Relaxed structures: BaHfS3

Films of BaHfS3 with (10-10) faces were cut to different thicknesses. Each has the bulk's composition, and bare surfaces. Indices refer to the conventional cell of the ordered crystal (R-3c). The in-plane lattice was held at the bulk's, and all atoms relaxed.

The (10-10) surface of BaHfS3 (R-3c), 4.1 Å film, relaxed in HSE06:
20
Lattice="7.0881 0 0 0 16.9839 0 0 0 16.3647" pbc="T T F"
S 2.165 6.842 6.516
S 4.923 15.334 6.516
S 0.68 1.341 6.946
S 6.408 9.833 6.946
S 5.011 4.04 7.04
S 2.078 12.532 7.04
Ba 3.668 1.005 7.45
Ba 3.421 9.497 7.45
Hf 3.292 5.502 8.044
Hf 3.796 13.994 8.044
Hf 6.836 2.99 8.321
Hf 0.252 11.482 8.321
Ba 0.124 7.487 8.915
Ba 6.965 15.979 8.915
S 1.466 4.452 9.325
S 5.622 12.944 9.325
S 4.224 7.151 9.419
S 2.864 15.643 9.419
S 5.709 1.65 9.848
S 1.379 10.142 9.848

The (10-10) surface of BaHfS3 (R-3c), 4.1 Å film, relaxed in PBEsol:
20
Lattice="7.0316 0 0 0 16.7554 0 0 0 16.3647" pbc="T T F"
S 2.155 6.767 6.529
S 4.877 15.145 6.529
S 0.672 1.28 6.945
S 6.36 9.658 6.945
S 5.017 4.023 7.038
S 2.015 12.4 7.038
Ba 3.64 1.022 7.475
Ba 3.392 9.4 7.475
Hf 3.287 5.435 8.052
Hf 3.745 13.813 8.052
Hf 6.803 2.942 8.313
Hf 0.229 11.32 8.313
Ba 0.124 7.356 8.89
Ba 6.907 15.733 8.89
S 1.501 4.355 9.327
S 5.531 12.733 9.327
S 4.187 7.098 9.42
S 2.844 15.475 9.42
S 5.67 1.611 9.835
S 1.361 9.988 9.835

The (10-10) surface of BaHfS3 (R-3c), 4.1 Å film, relaxed in r2SCAN:
20
Lattice="7.0922 0 0 0 17.006 0 0 0 16.3647" pbc="T T F"
S 2.186 6.845 6.513
S 4.906 15.348 6.513
S 0.667 1.32 6.928
S 6.425 9.823 6.928
S 5.074 4.1 7.057
S 2.018 12.603 7.057
Ba 3.675 1.037 7.453
Ba 3.417 9.54 7.453
Hf 3.322 5.521 8.049
Hf 3.77 14.024 8.049
Hf 6.868 2.982 8.316
Hf 0.224 11.485 8.316
Ba 0.129 7.466 8.912
Ba 6.963 15.969 8.912
S 1.528 4.403 9.307
S 5.564 12.906 9.307
S 4.213 7.183 9.436
S 2.879 15.686 9.436
S 5.732 1.658 9.851
S 1.36 10.161 9.851

The (10-10) surface of BaHfS3 (R-3c), 6.1 Å film, relaxed in HSE06:
30
Lattice="7.0881 0 0 0 16.9839 0 0 0 18.3945" pbc="T T F"
S 2.958 6.962 5.891
S 4.13 15.454 5.891
Ba 3.52 1.279 7.095
Ba 3.568 9.771 7.095
S 5.668 3.982 7.22
S 1.42 12.473 7.22
Hf 3.817 5.498 7.449
Hf 3.271 13.99 7.449
S 0.481 1.034 7.604
S 6.607 9.526 7.604
S 2.1 4.165 8.429
S 4.988 12.657 8.429
Hf 0 2.831 9.197
Ba 0.475 7.077 9.197
S 4.354 7.077 9.197
Hf 0 11.323 9.197
S 2.734 15.569 9.197
Ba 6.613 15.569 9.197
S 4.988 1.497 9.966
S 2.1 9.989 9.966
S 6.607 4.627 10.791
S 0.481 13.119 10.791
Hf 3.271 0.163 10.945
Hf 3.817 8.655 10.945
S 1.42 1.68 11.175
S 5.668 10.172 11.175
Ba 3.568 4.382 11.3
Ba 3.52 12.874 11.3
S 2.958 7.191 12.504
S 4.13 15.683 12.504

The (10-10) surface of BaHfS3 (R-3c), 6.1 Å film, relaxed in PBEsol:
30
Lattice="7.0316 0 0 0 16.7554 0 0 0 18.3945" pbc="T T F"
S 2.872 6.907 5.969
S 4.16 15.284 5.969
Ba 3.49 1.281 7.157
S 5.629 3.901 7.224
Ba 3.541 9.659 7.157
S 1.402 12.278 7.224
Hf 3.795 5.425 7.473
Hf 3.236 13.802 7.473
S 0.478 0.99 7.623
S 6.553 9.368 7.623
S 2.081 4.089 8.419
S 4.95 12.466 8.419
Hf 0 2.793 9.197
Ba 0.537 6.981 9.197
S 4.368 6.981 9.197
Hf 0 11.17 9.197
S 2.663 15.359 9.197
Ba 6.495 15.359 9.197
S 4.95 1.496 9.976
S 2.081 9.874 9.976
S 6.553 4.595 10.771
S 0.478 12.973 10.771
Hf 3.236 0.161 10.921
Hf 3.795 8.538 10.921
S 1.402 1.685 11.17
Ba 3.541 4.304 11.237
S 5.629 10.062 11.17
Ba 3.49 12.682 11.237
S 2.872 7.056 12.426
S 4.16 15.434 12.426

The (10-10) surface of BaHfS3 (R-3c), 6.1 Å film, relaxed in r2SCAN:
30
Lattice="7.0922 0 0 0 17.006 0 0 0 18.3945" pbc="T T F"
S 2.942 6.964 5.897
S 4.15 15.467 5.897
Ba 3.53 1.287 7.091
Ba 3.563 9.79 7.091
S 5.688 4.025 7.239
S 1.404 12.528 7.239
Hf 3.812 5.506 7.457
Hf 3.281 14.009 7.457
S 0.462 1.041 7.586
S 6.631 9.544 7.586
S 2.108 4.148 8.424
S 4.984 12.651 8.424
Hf 0 2.834 9.197
Ba 0.475 7.086 9.197
S 4.343 7.086 9.197
Hf 0 11.337 9.197
S 2.749 15.589 9.197
Ba 6.617 15.589 9.197
S 4.984 1.521 9.97
S 2.108 10.024 9.97
S 6.631 4.627 10.809
S 0.462 13.13 10.809
Hf 3.281 0.163 10.937
Hf 3.812 8.666 10.937
S 1.404 1.644 11.156
S 5.688 10.147 11.156
Ba 3.563 4.381 11.304
Ba 3.53 12.884 11.304
S 2.942 7.208 12.498
S 4.15 15.711 12.498

The (10-10) surface of BaHfS3 (R-3c), 8.1 Å film, relaxed in HSE06:
40
Lattice="7.0881 0 0 0 16.9839 0 0 0 20.4244" pbc="T T F"
S 2.738 7.014 6.221
S 4.35 15.506 6.221
S 0.345 1.08 7.155
S 6.743 9.572 7.155
S 5.657 4.158 7.277
S 1.432 12.65 7.277
Ba 3.392 1.215 7.376
Ba 3.696 9.707 7.376
Hf 3.715 5.548 7.722
Hf 3.374 14.04 7.722
S 1.987 4.149 8.575
S 5.101 12.641 8.575
Ba 0.356 7.038 8.799
Ba 6.732 15.53 8.799
Hf 6.952 2.632 8.871
Hf 0.136 11.124 8.871
S 4.253 6.992 9.521
S 2.835 15.484 9.521
S 5.13 1.3 9.88
S 1.958 9.792 9.88
S 1.586 1.53 10.545
S 5.502 10.022 10.545
S 6.379 4.331 10.904
S 0.709 12.823 10.904
Hf 3.408 0.199 11.554
Ba 3.188 4.285 11.625
Hf 3.68 8.691 11.554
Ba 3.9 12.777 11.625
S 1.557 7.174 11.849
S 5.531 15.666 11.849
Hf 6.918 5.775 12.702
Hf 0.17 14.267 12.702
Ba 6.936 1.616 13.048
Ba 0.152 10.108 13.048
S 4.976 7.165 13.147
S 2.112 15.657 13.147
S 3.889 1.751 13.27
S 3.199 10.243 13.27
S 0.806 4.308 14.204
S 6.282 12.8 14.204

The (10-10) surface of BaHfS3 (R-3c), 8.1 Å film, relaxed in PBEsol:
40
Lattice="7.0316 0 0 0 16.7554 0 0 0 20.4244" pbc="T T F"
S 2.693 6.962 6.285
S 4.338 15.34 6.285
S 0.323 1.027 7.162
S 6.709 9.405 7.162
S 5.649 4.132 7.288
S 1.383 12.509 7.288
Ba 3.332 1.183 7.51
Ba 3.699 9.561 7.51
Hf 3.692 5.478 7.746
Hf 3.34 13.855 7.746
S 1.974 4.082 8.583
S 5.057 12.459 8.583
Ba 0.356 6.915 8.824
Ba 6.675 15.293 8.824
Hf 6.894 2.596 8.86
Hf 0.137 10.973 8.86
S 4.22 6.897 9.551
S 2.811 15.275 9.551
S 5.133 1.273 9.942
S 1.899 9.65 9.942
S 1.617 1.52 10.483
S 5.414 9.898 10.483
S 6.327 4.273 10.873
S 0.705 12.65 10.873
Hf 3.378 0.197 11.564
Ba 3.16 4.255 11.6
Hf 3.653 8.575 11.564
Ba 3.872 12.633 11.6
S 1.541 7.088 11.842
S 5.49 15.466 11.842
Hf 6.855 5.692 12.678
Hf 0.176 14.07 12.678
Ba 6.848 1.609 12.914
Ba 0.183 9.987 12.914
S 4.899 7.039 13.136
S 2.133 15.416 13.136
S 3.838 1.766 13.263
S 3.193 10.143 13.263
S 0.823 4.208 14.14
S 6.209 12.586 14.14

The (10-10) surface of BaHfS3 (R-3c), 8.1 Å film, relaxed in r2SCAN:
40
Lattice="7.0922 0 0 0 17.006 0 0 0 20.4244" pbc="T T F"
S 2.739 7.006 6.206
S 4.353 15.508 6.206
S 0.323 1.073 7.15
S 6.769 9.576 7.15
Ba 3.399 1.217 7.349
S 5.67 4.179 7.286
Ba 3.693 9.72 7.349
S 1.422 12.682 7.286
Hf 3.711 5.546 7.718
Hf 3.381 14.048 7.718
S 1.995 4.125 8.554
S 5.098 12.628 8.554
Ba 0.348 7.035 8.815
Ba 6.744 15.538 8.815
Hf 6.952 2.631 8.87
Hf 0.14 11.134 8.87
S 4.225 6.987 9.522
S 2.867 15.49 9.522
S 5.101 1.345 9.885
S 1.992 9.848 9.885
S 1.554 1.49 10.54
S 5.538 9.993 10.54
S 6.413 4.35 10.903
S 0.679 12.853 10.903
Hf 3.406 0.204 11.554
Ba 3.198 4.303 11.609
Hf 3.686 8.707 11.554
Ba 3.894 12.806 11.609
S 1.552 7.213 11.871
S 5.541 15.716 11.871
Hf 6.927 5.792 12.706
Hf 0.165 14.295 12.706
Ba 6.945 1.618 13.075
S 4.968 7.158 13.138
Ba 0.147 10.121 13.075
S 2.124 15.661 13.138
S 3.87 1.761 13.274
S 3.223 10.264 13.274
S 0.807 4.332 14.218
S 6.285 12.835 14.218
